Relaxed structures: YbScSi2

The amount of Ga in strained YbScSi2 was varied, by putting it in place of one Si atom (8-fold site) in cells of 32, 16 and 8 atoms. In each cell the atoms and the lattice normal to the strained plane relaxed.

YbScSi2 (Amm2), under +0.75% of biaxial strain in the (100) plane (on the ordered crystal's own axes), relaxed in PBE (VASP) (doubtful):
{"group": "Amm2", "cell": {"a": 3.734, "b": 4.245, "c": 10.463}, "sites": [["Sc", "2b", 0.5, 0, 0.8658], ["Si", "2a", 0, 0, 0.4212], ["Si", "2b", 0.5, 0, 0.5695], ["Yb", "2a", 0, 0, 0.1435]]}

YbScSi2 (Amm2), under +0.75% of biaxial strain in the (100) plane (on the ordered crystal's own axes), relaxed in r2SCAN (VASP):
{"group": "Amm2", "cell": {"a": 3.722, "b": 4.245, "c": 10.463}, "sites": [["Sc", "2b", 0.5, 0, 0.8667], ["Si", "2a", 0, 0, 0.4213], ["Si", "2b", 0.5, 0, 0.5687], ["Yb", "2a", 0, 0, 0.1433]]}

Ga substituting for Si (8-fold site) in YbScSi2 (Amm2), under +0.75% of biaxial strain in the (100) plane (on the ordered crystal's own axes), 6.25% Ga, relaxed in PBE (VASP):
{"group": "Cmm2", "cell": {"a": 8.491, "b": 15.002, "c": 10.463}, "sites": [["Ga", "2b", 0, 0.5, 0.5775], ["Sc", "2a", 0, 0, 0.866], ["Sc", "2b", 0, 0.5, 0.8689], ["Sc", "4c", 0.25, 0.25, 0.3645], ["Sc", "4d", 0.2485, 0, 0.3635], ["Sc", "4e", 0, 0.2497, 0.8664], ["Si", "2a", 0, 0, 0.5687], ["Si", "4c", 0.25, 0.25, 0.0696], ["Si", "4d", 0.2499, 0, 0.0699], ["Si", "4e", 0, 0.1242, 0.421], ["Si", "4e", 0, 0.2497, 0.5667], ["Si", "4e", 0, 0.3748, 0.4209], ["Si", "8f", 0.2499, 0.1252, 0.9219], ["Yb", "4e", 0, 0.1247, 0.1431], ["Yb", "4e", 0, 0.3745, 0.1431], ["Yb", "8f", 0.2495, 0.1259, 0.6435]]}

Ga substituting for Si (8-fold site) in YbScSi2 (Amm2), under +0.75% of biaxial strain in the (100) plane (on the ordered crystal's own axes), 12.5% Ga, relaxed in PBE (VASP):
16
Lattice="2.1223 -5.2317 3.7698 -2.1223 -5.2317 -3.7698 8.491 0 -0.0011" pbc="T T T"
Si 0.002 -5.93 -1.89
Si 4.244 -5.93 -1.881
Sc 2.123 -3.818 -1.885
Sc 6.368 -3.848 -1.886
Si 2.123 -9.642 -0.016
Si 6.368 -9.642 0.001
Yb 2.127 -6.728 -0.018
Yb 6.364 -6.729 -0.006
Si 0 -4.41 -0.002
Si 4.245 -4.411 0.015
Yb 0.004 -1.497 0.005
Yb 4.241 -1.496 0.017
Si 4.245 -5.953 1.884
Ga 8.491 -6.04 1.884
Sc 2.137 -3.817 1.88
Sc 6.354 -3.817 1.889

Ga substituting for Si (8-fold site) in YbScSi2 (Amm2), under +0.75% of biaxial strain in the (100) plane (on the ordered crystal's own axes), 25% Ga, relaxed in PBE (VASP):
8
Lattice="2.1227 5.2317 0 -4.2455 0 -3.8079 -4.2455 0 3.8079" pbc="T T T"
Sc -4.266 1.419 -1.904
Si -4.245 4.558 -1.904
Si -6.367 0.82 0.005
Si -2.122 0.82 -0.005
Yb -6.369 3.741 0.004
Yb -2.123 3.741 -0.004
Sc -4.224 1.398 1.904
Ga -4.247 4.43 1.904

Ga substituting for Si (8-fold site) in YbScSi2 (Amm2), under +0.75% of biaxial strain in the (100) plane (on the ordered crystal's own axes), 25% Ga, relaxed in r2SCAN (VASP):
8
Lattice="2.1227 5.2317 0 -4.2455 0 -3.7901 -4.2455 0 3.7901" pbc="T T T"
Sc -4.262 1.4 -1.895
Si -4.246 4.572 -1.895
Si -6.369 0.816 0.011
Si -2.123 0.816 -0.011
Yb -6.369 3.747 0.006
Yb -2.123 3.747 -0.006
Sc -4.229 1.393 1.895
Ga -4.244 4.436 1.895
